Relaxed structures: PdPtAgGa

In PdPtAgGa, every Ga atom was replaced by Al, Zn or In. Each began in the structure of PdPtAgGa, and the atoms and the lattice relaxed within its symmetry.

PdPtAgGa (I4/mmm), relaxed in N12 (VASP):
{"group": "I4/mmm", "cell": {"a": 4.124, "c": 14.28}, "sites": [["Ag", "4c", 0, 0.5, 0], ["Ga", "4d", 0, 0.5, 0.25], ["Pd", "4e", 0, 0, 0.138], ["Pt", "4e", 0, 0, 0.3578]]}

PdPtAgGa (I4/mmm), relaxed in AM05 (SIESTA):
{"group": "I4/mmm", "cell": {"a": 4.101, "c": 14.266}, "sites": [["Ag", "4c", 0, 0.5, 0], ["Ga", "4d", 0, 0.5, 0.25], ["Pd", "4e", 0, 0, 0.1374], ["Pt", "4e", 0, 0, 0.3594]]}

PdPtAgAl (I4/mmm), relaxed in PBEsol (our DFT code):
{"group": "I4/mmm", "cell": {"a": 4.075, "c": 14.29}, "sites": [["Ag", "4c", 0, 0.5, 0], ["Al", "4d", 0, 0.5, 0.25], ["Pd", "4e", 0, 0, 0.1386], ["Pt", "4e", 0, 0, 0.3576]]}

PdPtAgAl (I4/mmm), relaxed in N12 (VASP):
{"group": "I4/mmm", "cell": {"a": 4.093, "c": 14.337}, "sites": [["Ag", "4c", 0, 0.5, 0], ["Al", "4d", 0, 0.5, 0.25], ["Pd", "4e", 0, 0, 0.1381], ["Pt", "4e", 0, 0, 0.3551]]}

PdPtAgAl (I4/mmm), relaxed in r2SCAN+SOC (our DFT code):
{"group": "I4/mmm", "cell": {"a": 4.092, "c": 14.438}, "sites": [["Ag", "4c", 0, 0.5, 0], ["Al", "4d", 0, 0.5, 0.25], ["Pd", "4e", 0, 0, 0.1393], ["Pt", "4e", 0, 0, 0.3559]]}

PdPtAgAl (I4/mmm), relaxed in HSE06 (our DFT code):
{"group": "I4/mmm", "cell": {"a": 4.106, "c": 14.418}, "sites": [["Ag", "4c", 0, 0.5, 0], ["Al", "4d", 0, 0.5, 0.25], ["Pd", "4e", 0, 0, 0.1409], ["Pt", "4e", 0, 0, 0.3549]]}

PdPtAgZn (I4/mmm), relaxed in N12 (VASP):
{"group": "I4/mmm", "cell": {"a": 4.119, "c": 14.122}, "sites": [["Ag", "4c", 0, 0.5, 0], ["Pd", "4e", 0, 0, 0.1371], ["Pt", "4e", 0, 0, 0.3618], ["Zn", "4d", 0, 0.5, 0.25]]}

PdPtAgZn (I4/mmm), relaxed in r2SCAN+SOC (our DFT code):
{"group": "I4/mmm", "cell": {"a": 4.105, "c": 14.288}, "sites": [["Ag", "4c", 0, 0.5, 0], ["Pd", "4e", 0, 0, 0.1375], ["Pt", "4e", 0, 0, 0.3615], ["Zn", "4d", 0, 0.5, 0.25]]}

PdPtAgIn (I4/mmm), relaxed in PBEsol (our DFT code):
{"group": "I4/mmm", "cell": {"a": 4.269, "c": 14.363}, "sites": [["Ag", "4c", 0, 0.5, 0], ["In", "4d", 0, 0.5, 0.25], ["Pd", "4e", 0, 0, 0.1262], ["Pt", "4e", 0, 0, 0.3718]]}

PdPtAgIn (I4/mmm), relaxed in r2SCAN+SOC (our DFT code):
{"group": "I4/mmm", "cell": {"a": 4.32, "c": 14.357}, "sites": [["Ag", "4c", 0, 0.5, 0], ["In", "4d", 0, 0.5, 0.25], ["Pd", "4e", 0, 0, 0.1268], ["Pt", "4e", 0, 0, 0.3703]]}

PdPtAgIn (I4/mmm), relaxed in AM05 (SIESTA):
{"group": "I4/mmm", "cell": {"a": 4.337, "c": 14.032}, "sites": [["Ag", "4c", 0, 0.5, 0], ["In", "4d", 0, 0.5, 0.25], ["Pd", "4e", 0, 0, 0.1256], ["Pt", "4e", 0, 0, 0.3729]]}

PdPtAgAl (I4/mmm), held on the lattice of PdPtAgGa, relaxed in r2SCAN (our DFT code):
{"group": "I4/mmm", "cell": {"a": 4.125, "c": 14.383}, "sites": [["Ag", "4c", 0, 0.5, 0], ["Al", "4d", 0, 0.5, 0.25], ["Pd", "4e", 0, 0, 0.1395], ["Pt", "4e", 0, 0, 0.3553]]}

PdPtAgAl (I4/mmm), held on the lattice of PdPtAgGa, relaxed in PBEsol (our DFT code):
{"group": "I4/mmm", "cell": {"a": 4.098, "c": 14.255}, "sites": [["Ag", "4c", 0, 0.5, 0], ["Al", "4d", 0, 0.5, 0.25], ["Pd", "4e", 0, 0, 0.1387], ["Pt", "4e", 0, 0, 0.3573]]}

PdPtAgAl (I4/mmm), held on the lattice of PdPtAgGa, relaxed in N12 (VASP):
{"group": "I4/mmm", "cell": {"a": 4.124, "c": 14.279}, "sites": [["Ag", "4c", 0, 0.5, 0], ["Al", "4d", 0, 0.5, 0.25], ["Pd", "4e", 0, 0, 0.1382], ["Pt", "4e", 0, 0, 0.3548]]}

PdPtAgAl (I4/mmm), held on the lattice of PdPtAgGa, relaxed in r2SCAN+SOC (our DFT code):
{"group": "I4/mmm", "cell": {"a": 4.12, "c": 14.402}, "sites": [["Ag", "4c", 0, 0.5, 0], ["Al", "4d", 0, 0.5, 0.25], ["Pd", "4e", 0, 0, 0.1395], ["Pt", "4e", 0, 0, 0.3556]]}

PdPtAgAl (I4/mmm), held on the lattice of PdPtAgGa, relaxed in HSE06 (our DFT code):
{"group": "I4/mmm", "cell": {"a": 4.143, "c": 14.346}, "sites": [["Ag", "4c", 0, 0.5, 0], ["Al", "4d", 0, 0.5, 0.25], ["Pd", "4e", 0, 0, 0.1411], ["Pt", "4e", 0, 0, 0.3545]]}
